Ti4Pt4Sn3Pb (P-43m)

Ti4Pt4Sn3Pb was derived from TiPtSn (F-43m) by replacing 25% of the Sn by Pb in an ordered pattern.

The geometry is from PBEsol (VASP, 450 eV cutoff) under symmetry constraints. Single-point runs followed with the hybrid r2SCANh (VASP). Values from the machine-learned potential MACE-MPA-0 follow a separate relaxation.

Computing times, on virtual CPUs of a shared server
Method | k-points | One run
PBEsol (VASP) | 4×4×4 | 3.1 min on 1 CPU
r2SCANh (VASP) | 2×2×2 | 24 min on 2 CPUs
MACE-MPA-0 | n/a | under 1 s on 1 CPU
One run is the wall time to compute the 12-atom cell from scratch, at fixed geometry with those k-points, plus any analysis of its bands, orbitals and charges, which differs between methods.

Spin-orbit coupling is left out of the properties listed below, though the crystal holds Pb and Pt.

The crystal is cubic (P-43m). Its primitive cell in extended XYZ format, in Å:
12
Lattice="0 0 -6.1798 4.3698 -4.3698 0 -4.3698 -4.3698 0" pbc="T T T"
Ti 0 0 0
Ti 0 -4.37 0
Ti -2.185 -2.185 -3.09
Ti 2.185 -2.185 -3.09
Pb 0 -4.37 -3.09
Sn 0 0 -3.09
Sn 2.185 -2.185 0
Sn -2.185 -2.185 0
Pt 0 -2.151 -1.521
Pt 0 -6.589 -1.521
Pt -2.219 -4.37 -4.659
Pt 2.219 -4.37 -4.659

Property | PBEsol | r2SCANh | MACE-MPA-0
Band gap (eV) | 0.78 | 1.46 | n/a
Formation energy (eV/atom) | −0.773 | n/a | −0.759
Volume per atom (Å³) | 19.67 | n/a | 20.40
Bulk modulus (GPa) | 148 | n/a | 127
Harmonic-mean electron mass (m_e) | 0.603 | n/a | n/a
Harmonic-mean hole mass (m_e) | 0.70 | n/a | n/a
Shear modulus (GPa) | 57 | n/a | 45
Debye temperature from elasticity (K) | 284 | n/a | 254

In PBEsol the gap is direct in this ordered cell; the valence edge is mainly Ti d; the conduction edge is mainly Ti d.

At 0 K, PBEsol finds no imaginary vibration at the zone centre.